Relaxed structures: Cd3ZnS4

In Cd3ZnS4, one Cd atom in 12 (site 2 of 2) was replaced by Ga, In or Hg. All runs used one cell of 32 atoms, in which the atoms and the lattice relaxed.

Cd3ZnS4 (P-4m2), relaxed in r2SCAN+D3(BJ)+SOC:
{"group": "P-4m2", "cell": {"a": 4.026, "c": 11.57}, "sites": [["Cd", "1c", 0.5, 0.5, 0.5], ["Cd", "2e", 0, 0, 0.2376], ["S", "2g", 0, 0.5, 0.1062], ["S", "2g", 0, 0.5, 0.6312], ["Zn", "1b", 0.5, 0.5, 0]]}

Cd3ZnS4 (P-4m2), relaxed in HSE12:
{"group": "P-4m2", "cell": {"a": 4.057, "c": 11.611}, "sites": [["Cd", "1c", 0.5, 0.5, 0.5], ["Cd", "2e", 0, 0, 0.2386], ["S", "2g", 0, 0.5, 0.1077], ["S", "2g", 0, 0.5, 0.6307], ["Zn", "1b", 0.5, 0.5, 0]]}

Cd3ZnS4 (P-4m2), relaxed in HSE06:
{"group": "P-4m2", "cell": {"a": 4.064, "c": 11.628}, "sites": [["Cd", "1c", 0.5, 0.5, 0.5], ["Cd", "2e", 0, 0, 0.2386], ["S", "2g", 0, 0.5, 0.1076], ["S", "2g", 0, 0.5, 0.6307], ["Zn", "1b", 0.5, 0.5, 0]]}

Ga substituting for Cd (site 2 of 2) in Cd3ZnS4 (P-4m2), 1 in 12, relaxed in r2SCAN:
{"group": "I-4m2", "cell": {"a": 8.096, "c": 23.165}, "sites": [["Cd", "2d", 0, 0.5, 0.75], ["Cd", "4e", 0, 0, 0.2507], ["Cd", "16j", 0.2474, 0.252, 0.3804], ["Ga", "2c", 0, 0.5, 0.25], ["S", "8i", 0, 0.2474, 0.9453], ["S", "8i", 0, 0.2504, 0.6842], ["S", "8i", 0, 0.2518, 0.4475], ["S", "8i", 0, 0.2651, 0.1896], ["Zn", "2a", 0, 0, 0], ["Zn", "2b", 0, 0, 0.5], ["Zn", "4f", 0, 0.5, 0.502]]}

Ga substituting for Cd (site 2 of 2) in Cd3ZnS4 (P-4m2), 1 in 12, relaxed in PBEsol:
{"group": "I-4m2", "cell": {"a": 8.033, "c": 22.958}, "sites": [["Cd", "2d", 0, 0.5, 0.75], ["Cd", "4e", 0, 0, 0.2509], ["Cd", "16j", 0.2475, 0.2519, 0.3803], ["Ga", "2c", 0, 0.5, 0.25], ["S", "8i", 0, 0.2474, 0.9451], ["S", "8i", 0, 0.2506, 0.6843], ["S", "8i", 0, 0.2518, 0.4473], ["S", "8i", 0, 0.2634, 0.1892], ["Zn", "2a", 0, 0, 0], ["Zn", "2b", 0, 0, 0.5], ["Zn", "4f", 0, 0.5, 0.502]]}

Ga substituting for Cd (site 2 of 2) in Cd3ZnS4 (P-4m2), 1 in 12, relaxed in r2SCAN+D3(BJ)+SOC:
{"group": "I-4m2", "cell": {"a": 8.051, "c": 23.052}, "sites": [["Cd", "2d", 0, 0.5, 0.75], ["Cd", "4e", 0, 0, 0.2506], ["Cd", "16j", 0.2475, 0.2522, 0.3804], ["Ga", "2c", 0, 0.5, 0.25], ["S", "8i", 0, 0.2474, 0.9454], ["S", "8i", 0, 0.2504, 0.6842], ["S", "8i", 0, 0.2518, 0.4475], ["S", "8i", 0, 0.2649, 0.1895], ["Zn", "2a", 0, 0, 0], ["Zn", "2b", 0, 0, 0.5], ["Zn", "4f", 0, 0.5, 0.502]]}

In substituting for Cd (site 2 of 2) in Cd3ZnS4 (P-4m2), 1 in 12, relaxed in r2SCAN:
{"group": "I-4m2", "cell": {"a": 8.125, "c": 23.343}, "sites": [["Cd", "2d", 0, 0.5, 0.75], ["Cd", "4e", 0, 0, 0.2514], ["Cd", "16j", 0.248, 0.251, 0.618], ["In", "2c", 0, 0.5, 0.25], ["S", "8i", 0, 0.2481, 0.1842], ["S", "8i", 0, 0.2495, 0.4467], ["S", "8i", 0, 0.2506, 0.9476], ["S", "8i", 0, 0.251, 0.6842], ["Zn", "2a", 0, 0, 0], ["Zn", "2b", 0, 0, 0.5], ["Zn", "4f", 0, 0.5, 0.0006]]}

In substituting for Cd (site 2 of 2) in Cd3ZnS4 (P-4m2), 1 in 12, relaxed in PBEsol:
{"group": "I-4m2", "cell": {"a": 8.063, "c": 23.116}, "sites": [["Cd", "2d", 0, 0.5, 0.75], ["Cd", "4e", 0, 0, 0.2516], ["Cd", "16j", 0.2479, 0.2508, 0.6182], ["In", "2c", 0, 0.5, 0.25], ["S", "8i", 0, 0.2475, 0.1842], ["S", "8i", 0, 0.2496, 0.4466], ["S", "8i", 0, 0.2504, 0.9473], ["S", "8i", 0, 0.2511, 0.6843], ["Zn", "2a", 0, 0, 0], ["Zn", "2b", 0, 0, 0.5], ["Zn", "4f", 0, 0.5, 0.0005]]}

In substituting for Cd (site 2 of 2) in Cd3ZnS4 (P-4m2), 1 in 12, relaxed in r2SCAN+D3(BJ)+SOC:
{"group": "I-4m2", "cell": {"a": 8.079, "c": 23.235}, "sites": [["Cd", "2d", 0, 0.5, 0.75], ["Cd", "4e", 0, 0, 0.2515], ["Cd", "16j", 0.248, 0.2511, 0.618], ["In", "2c", 0, 0.5, 0.25], ["S", "8i", 0, 0.2478, 0.1841], ["S", "8i", 0, 0.2495, 0.4467], ["S", "8i", 0, 0.2506, 0.9477], ["S", "8i", 0, 0.251, 0.6842], ["Zn", "2a", 0, 0, 0], ["Zn", "2b", 0, 0, 0.5], ["Zn", "4f", 0, 0.5, 0.0007]]}

Hg substituting for Cd (site 2 of 2) in Cd3ZnS4 (P-4m2), 1 in 12, relaxed in r2SCAN:
{"group": "I-4m2", "cell": {"a": 8.1, "c": 23.27}, "sites": [["Cd", "2d", 0, 0.5, 0.75], ["Cd", "4e", 0, 0, 0.2504], ["Cd", "16j", 0.2494, 0.2501, 0.6187], ["Hg", "2c", 0, 0.5, 0.25], ["S", "8i", 0, 0.2479, 0.1838], ["S", "8i", 0, 0.2498, 0.4468], ["S", "8i", 0, 0.2502, 0.6844], ["S", "8i", 0, 0.2502, 0.947], ["Zn", "2a", 0, 0, 0], ["Zn", "2b", 0, 0, 0.5], ["Zn", "4f", 0, 0.5, 0.0002]]}

Hg substituting for Cd (site 2 of 2) in Cd3ZnS4 (P-4m2), 1 in 12, relaxed in PBEsol:
{"group": "I-4m2", "cell": {"a": 8.038, "c": 23.042}, "sites": [["Cd", "2d", 0, 0.5, 0.75], ["Cd", "4e", 0, 0, 0.2503], ["Cd", "16j", 0.2495, 0.2502, 0.6189], ["Hg", "2c", 0, 0.5, 0.25], ["S", "8i", 0, 0.2481, 0.184], ["S", "8i", 0, 0.2498, 0.4466], ["S", "8i", 0, 0.2502, 0.6845], ["S", "8i", 0, 0.2503, 0.9468], ["Zn", "2a", 0, 0, 0], ["Zn", "2b", 0, 0, 0.5], ["Zn", "4f", 0, 0.5, 0.0002]]}

Hg substituting for Cd (site 2 of 2) in Cd3ZnS4 (P-4m2), 1 in 12, relaxed in r2SCAN+D3(BJ)+SOC:
{"group": "I-4m2", "cell": {"a": 8.052, "c": 23.156}, "sites": [["Cd", "2d", 0, 0.5, 0.75], ["Cd", "4e", 0, 0, 0.2504], ["Cd", "16j", 0.2496, 0.25, 0.6187], ["Hg", "2c", 0, 0.5, 0.25], ["S", "8i", 0, 0.2485, 0.184], ["S", "8i", 0, 0.2499, 0.4469], ["S", "8i", 0, 0.2501, 0.947], ["S", "8i", 0, 0.2502, 0.6844], ["Zn", "2a", 0, 0, 0], ["Zn", "2b", 0, 0, 0.5], ["Zn", "4f", 0, 0.5, 0.0001]]}

Hg substituting for Cd (site 2 of 2) in Cd3ZnS4 (P-4m2), 1 in 12, relaxed in HSE12:
{"group": "I-4m2", "cell": {"a": 8.117, "c": 23.234}, "sites": [["Cd", "2d", 0, 0.5, 0.75], ["Cd", "4e", 0, 0, 0.2503], ["Cd", "16j", 0.2496, 0.25, 0.6192], ["Hg", "2c", 0, 0.5, 0.25], ["S", "8i", 0, 0.2485, 0.1843], ["S", "8i", 0, 0.2499, 0.4461], ["S", "8i", 0, 0.2501, 0.9463], ["S", "8i", 0, 0.2502, 0.6846], ["Zn", "2a", 0, 0, 0], ["Zn", "2b", 0, 0, 0.5], ["Zn", "4f", 0, 0.5, 0.0001]]}

Hg substituting for Cd (site 2 of 2) in Cd3ZnS4 (P-4m2), 1 in 12, relaxed in HSE06:
{"group": "I-4m2", "cell": {"a": 8.13, "c": 23.27}, "sites": [["Cd", "2d", 0, 0.5, 0.75], ["Cd", "4e", 0, 0, 0.2503], ["Cd", "16j", 0.2496, 0.25, 0.6192], ["Hg", "2c", 0, 0.5, 0.25], ["S", "8i", 0, 0.2485, 0.1843], ["S", "8i", 0, 0.2499, 0.4462], ["S", "8i", 0, 0.2502, 0.9463], ["S", "8i", 0, 0.2502, 0.6846], ["Zn", "2a", 0, 0, 0], ["Zn", "2b", 0, 0, 0.5], ["Zn", "4f", 0, 0.5, 0.0001]]}
